Relaxed structures: FeCoB

In FeCoB, every Fe atom was replaced by Mn, Ni, Ru or Pd. Each began in the structure of FeCoB, and the atoms and the lattice relaxed within its symmetry.

FeCoB (Fmmm), spin-polarized, relaxed in SCAN (VASP):
{"group": "Fmmm", "cell": {"a": 4.158, "b": 7.043, "c": 7.161}, "sites": [["B", "8f", 0.25, 0.25, 0.25], ["Co", "8i", 0, 0, 0.3339], ["Fe", "8h", 0, 0.1643, 0]]}

MnCoB (Fmmm), spin-polarized, relaxed in PBE (GPAW):
{"group": "Fmmm", "cell": {"a": 4.184, "b": 7.06, "c": 7.223}, "sites": [["B", "8f", 0.25, 0.25, 0.25], ["Co", "8i", 0, 0, 0.3337], ["Mn", "8h", 0, 0.1616, 0]]}

PdCoB (Fmmm), spin-polarized, unstable to distortion according to a learned potential, relaxed in SCAN (VASP) (doubtful):
{"group": "Fmmm", "cell": {"a": 4.552, "b": 7.311, "c": 7.501}, "sites": [["B", "8f", 0.25, 0.25, 0.25], ["Co", "8h", 0, 0.175, 0.5], ["Pd", "8i", 0, 0, 0.1697]]}

RuCoB (Fmmm), held on the lattice of FeCoB, spin-polarized, relaxed in PBE (GPAW):
{"group": "Fmmm", "cell": {"a": 4.198, "b": 7.053, "c": 7.222}, "sites": [["B", "8f", 0.25, 0.25, 0.25], ["Co", "8i", 0, 0, 0.3334], ["Ru", "8h", 0, 0.1642, 0]]}
